Computed properties of Sn2Ge2SSe7 (Cm)

The starting structure is that of SnSe2 (P-3m1), with 1/8 of the Se replaced by S and 1/2 of the Sn replaced by Ge in one ordered arrangement.

How was it computed?
We optimised the atoms and lattice with plane-wave PBE+D3(BJ) in GPAW, keeping the symmetry. We then ran SCAN (VASP) on the result. For comparison we relaxed it with the machine-learned potential PET-MAD-S 1.6+D3(BJ).

Computing times, on virtual CPUs of a shared server
Method | k-points | One run
PBE+D3(BJ) (GPAW) | 7×4×7 | 8.1 min on 8 CPUs
SCAN (VASP) | 7×4×7 | not given
PET-MAD-S 1.6+D3(BJ) | n/a | under 1 s on 1 CPU
One run is the wall time to compute the 12-atom cell from scratch, at fixed geometry with those k-points, plus any analysis of its bands, orbitals and charges, which differs between methods.

The formation energy's elemental references include the S8 molecule.

Where are the atoms?
The crystal is monoclinic (Cm). Its primitive cell in extended XYZ format, in Å:
12
Lattice="0 3.7013 0 -6.4143 0 -0.0003 -3.3392 -1.8507 11.9067" pbc="T T T"
S -4.252 0 7.367
Ge -6.576 0 11.879
Ge -3.258 1.851 5.977
Se -5.292 1.851 4.404
Se -4.206 0 1.516
Se -2.25 0 4.461
Se -1.196 1.851 1.581
Se -8.631 0 10.336
Se -7.629 1.851 7.557
Se -5.561 1.851 10.355
Sn -0.023 0 0.015
Sn -6.44 0 5.989

What does the calculation predict?
Property | Method and value
Band gap (eV) | PBE+D3(BJ) gives 0.04, SCAN gives 0.21
Formation energy (eV/atom) | PBE+D3(BJ) gives −0.267, PET-MAD-S 1.6+D3(BJ) gives −0.295
Volume per atom (Å³) | PBE+D3(BJ) gives 23.56, PET-MAD-S 1.6+D3(BJ) gives 24.11
Bulk modulus (GPa) | PET-MAD-S 1.6+D3(BJ) gives 38

What is known of its stability?
At 0 K, PET-MAD-S 1.6+D3(BJ) finds no imaginary vibration in a supercell of 48 atoms.